Relaxed structures: In3AlSb4

One point defect at a time was put into In3AlSb4: Al vacancy; In-on-Al antisite. The perfect cell has 32 atoms. Its lattice was held, and the atoms relaxed.

In3AlSb4 (Pm), relaxed in r2SCAN (VASP):
{"group": "Pm", "cell": {"a": 7.499, "b": 4.556, "c": 7.885, "beta": 90.02}, "sites": [["Al", "1b", 0.4869, 0.5, 0.833], ["In", "1a", 0.4875, 0, 0.3341], ["In", "1a", 0.9901, 0, 0.6712], ["In", "1b", 0.988, 0.5, 0.1622], ["Sb", "1a", 0.3701, 0, 0.6794], ["Sb", "1a", 0.8654, 0, 0.3348], ["Sb", "1b", 0.3662, 0.5, 0.1538], ["Sb", "1b", 0.8458, 0.5, 0.8316]]}

In3AlSb4 (Pm), relaxed in PBEsol (VASP):
{"group": "Pm", "cell": {"a": 7.456, "b": 4.537, "c": 7.844, "beta": 90.02}, "sites": [["Al", "1b", 0.4866, 0.5, 0.8327], ["In", "1a", 0.4872, 0, 0.3342], ["In", "1a", 0.9901, 0, 0.6712], ["In", "1b", 0.9878, 0.5, 0.1623], ["Sb", "1a", 0.3701, 0, 0.679], ["Sb", "1a", 0.8653, 0, 0.3348], ["Sb", "1b", 0.3662, 0.5, 0.1544], ["Sb", "1b", 0.8465, 0.5, 0.8314]]}

A neutral Al vacancy in In3AlSb4 (Pm), 32-atom cell, relaxed in r2SCAN (VASP):
31
Lattice="-7.4976 0 7.884 7.4997 0 7.8861 -7.4987 9.1114 -0.001" pbc="T T T"
Sb -1.14 2.278 1.325
Sb -4.74 4.509 2.585
In -7.51 9.097 2.587
In 3.668 0.016 5.137
Sb -8.48 4.528 5.22
Sb -1.006 0.039 5.251
In -3.86 0.091 5.347
In -3.86 4.464 5.347
Sb -1.006 4.517 5.251
In -7.473 2.278 6.619
Sb 2.769 2.278 6.646
In -7.599 6.843 6.592
Sb -4.748 6.85 6.647
In -0.101 6.825 6.593
In -0.077 2.278 6.732
Sb -4.649 2.278 7.08
Sb -1.516 2.278 9.178
Al 3.668 2.278 9.193
Al -11.369 6.811 9.219
Sb -8.661 6.839 9.216
Sb -1.162 6.828 9.217
Al -3.87 6.856 9.22
Sb -4.673 0.082 10.261
Sb -4.673 4.473 10.261
In -0.113 0.12 10.39
In -0.113 4.435 10.39
Sb 2.76 0.046 10.471
In -7.508 4.57 10.472
In -3.829 4.539 13.021
Sb -0.98 0.028 13.106
Sb -4.747 6.817 14.532

A neutral Al vacancy in In3AlSb4 (Pm), 32-atom cell, relaxed in PBEsol (VASP):
31
Lattice="-7.4547 0 7.8431 7.457 0 7.8452 -7.4559 9.0749 -0.0011" pbc="T T T"
Sb -1.122 2.269 1.322
In 0.036 0.001 2.574
Sb -4.725 4.494 2.575
In 3.634 0.017 5.092
Sb -1.013 0.044 5.221
Sb -8.438 4.494 5.194
Sb -1.013 4.493 5.221
In -3.859 0.118 5.328
In -3.859 4.419 5.328
In -7.387 2.269 6.593
Sb 2.746 2.269 6.609
In -7.559 6.816 6.552
Sb -4.718 6.821 6.607
In -0.103 6.796 6.554
In -0.086 2.269 6.725
Sb -4.572 2.269 7.147
Sb -1.615 2.269 9.131
Al 3.643 2.269 9.148
Al -11.314 6.798 9.177
Sb -8.605 6.795 9.176
Al -3.858 6.814 9.179
Sb -1.149 6.817 9.177
Sb -4.591 0.168 10.162
Sb -4.591 4.369 10.162
In -0.132 0.13 10.315
In -0.132 4.407 10.315
Sb 2.732 0.044 10.421
In -7.419 4.537 10.417
In -3.821 4.521 12.935
Sb -0.981 0.044 13.039
Sb -4.717 6.792 14.451

A neutral In-on-Al antisite in In3AlSb4 (Pm), 32-atom cell, relaxed in r2SCAN (VASP):
32
Lattice="-7.4976 0 7.884 7.4997 0 7.8861 -7.4987 9.1114 -0.001" pbc="T T T"
Sb -1.144 2.278 1.326
Sb -4.699 4.554 2.511
In -7.612 9.092 2.601
Sb -8.516 4.569 5.236
In -3.84 4.569 5.228
In -11.338 9.099 5.227
Sb -1.013 0.001 5.26
Sb -1.013 4.555 5.26
In -3.844 9.082 5.273
In -7.626 2.278 6.584
Sb -4.803 2.278 6.552
In -0.051 2.278 6.589
In -7.587 6.831 6.608
In -0.088 6.836 6.609
Sb 2.777 2.278 6.658
Sb -4.757 6.814 6.687
In -3.85 2.278 9.206
Sb -1.029 2.278 9.215
Al 3.664 2.278 9.194
Al -11.346 6.825 9.203
Sb -8.663 6.849 9.206
Al -3.847 6.842 9.204
Sb -1.164 6.818 9.207
Sb 2.801 0.001 10.397
In -7.611 4.575 10.486
In -0.039 4.574 10.487
Sb -4.775 4.654 10.477
Sb -12.274 9.013 10.476
In -7.537 9.094 10.486
Sb -8.515 9.098 13.121
In -3.843 4.585 13.158
Sb -4.756 6.853 14.572

A neutral In-on-Al antisite in In3AlSb4 (Pm), 32-atom cell, relaxed in PBEsol (VASP):
32
Lattice="-7.4547 0 7.8431 7.457 0 7.8452 -7.4559 9.0749 -0.0011" pbc="T T T"
Sb -1.133 2.269 1.321
Sb -4.672 4.537 2.501
In -7.569 9.057 2.588
Sb -1.008 0.001 5.233
In -3.819 4.55 5.2
Sb -1.008 4.537 5.233
Sb -8.468 4.55 5.207
In -3.824 9.046 5.245
In -11.275 9.062 5.199
In -7.584 2.269 6.549
Sb -4.775 2.269 6.518
In -0.052 2.269 6.554
Sb 2.762 2.269 6.619
In -7.544 6.803 6.572
Sb -4.73 6.786 6.647
In -0.088 6.809 6.573
Al 3.641 2.269 9.148
In -3.829 2.269 9.159
Sb -1.023 2.269 9.168
Al -11.282 6.801 9.157
Sb -8.607 6.822 9.159
Al -3.827 6.811 9.158
Sb -1.151 6.791 9.16
Sb 2.785 0 10.346
In -7.568 4.555 10.432
Sb -4.748 4.629 10.424
In -0.037 4.555 10.432
Sb -12.204 8.984 10.423
In -7.493 9.058 10.431
In -3.823 4.566 13.09
Sb -8.467 9.062 13.051
Sb -4.729 6.826 14.491
